Relaxed structures: Si5C3Ge2

One point defect at a time was put into Si5C3Ge2: C vacancy (site 3 of 3); Ge-on-Si antisite (site 5 of 5). The perfect cell has 30 atoms. Its lattice was held, and the atoms relaxed.

Si5C3Ge2 (Cm), relaxed in PBE (VASP):
{"group": "Cm", "cell": {"a": 5.693, "b": 3.287, "c": 14.959, "beta": 97.29}, "sites": [["C", "2a", 0.1, 0.5, 0.8007], ["C", "2a", 0.2943, 0.5, 0.3827], ["C", "2a", 0.4051, 0, 0.2151], ["Ge", "2a", 0, 0, 0.9989], ["Ge", "2a", 0.1941, 0, 0.583], ["Si", "2a", 0.057, 0.5, 0.6718], ["Si", "2a", 0.1401, 0, 0.42], ["Si", "2a", 0.2512, 0.5, 0.2536], ["Si", "2a", 0.3628, 0, 0.0873], ["Si", "2a", 0.4454, 0.5, 0.8368]]}

A neutral C vacancy (site 3 of 3) in Si5C3Ge2 (Cm), 30-atom cell, relaxed in PBE (VASP):
29
Lattice="0 5.6933 0 4.9306 2.8467 0 -1.6435 -0.9489 -14.838" pbc="T T T"
Ge -1.633 -0.607 -14.82
Ge -0.309 1.72 -14.825
Ge 1.945 4.583 -14.82
Si 1.642 0.96 -13.635
Si 0.009 3.789 -13.635
Si 3.287 3.795 -12.208
C 1.643 0.95 -11.728
C 0.001 3.795 -11.728
Si 1.53 2.781 -11.156
Si 0.115 5.627 -11.159
Si 3.287 5.826 -11.159
C 1.622 2.834 -9.206
C 0.022 5.68 -9.208
C 3.287 5.719 -9.208
Si -0.01 1.892 -8.68
Si 3.288 1.909 -8.673
Si 1.653 4.74 -8.673
Ge -0.017 1.888 -6.249
Ge 3.287 1.913 -6.235
Ge 1.657 4.737 -6.235
Si 1.637 0.953 -4.924
Si 0 3.788 -4.924
Si 3.29 3.797 -4.889
C 1.637 0.951 -3.03
C -0.002 3.789 -3.03
C 3.292 3.798 -3.003
Si 1.649 2.85 -2.425
Si 0.003 5.678 -2.421
Si 3.275 5.703 -2.421

A neutral Ge-on-Si antisite (site 5 of 5) in Si5C3Ge2 (Cm), 30-atom cell, relaxed in PBE (VASP):
30
Lattice="0 5.6933 0 4.9306 2.8467 0 -1.6435 -0.9489 -14.838" pbc="T T T"
Ge 3.284 3.794 -13.57
Si 1.641 0.947 -13.521
Si -0.002 3.794 -13.521
C 1.643 0.949 -11.626
C -0.001 3.795 -11.626
C 3.287 3.795 -11.574
Si -0.003 0.001 -11.049
Si 1.645 2.848 -11.048
Si 3.287 5.691 -11.049
C 1.639 2.844 -9.137
C 0.002 5.691 -9.137
C 3.286 5.697 -9.137
Si -0.002 1.897 -8.586
Si 3.286 1.898 -8.587
Si 1.643 4.743 -8.587
Ge 0.002 1.899 -6.183
Ge 3.289 1.9 -6.186
Ge 1.646 4.746 -6.186
Si 0.003 3.798 -4.887
Si 3.288 3.796 -4.887
Si 1.647 6.643 -4.887
C 1.646 0.95 -2.981
C 0.002 3.797 -2.981
C 3.289 3.797 -2.98
Si 0.002 0.002 -2.454
Si 1.645 2.848 -2.454
Si 3.29 5.695 -2.454
Ge 1.707 2.883 -0.055
Ge -0.003 5.613 -0.055
Ge 3.216 5.731 -0.055
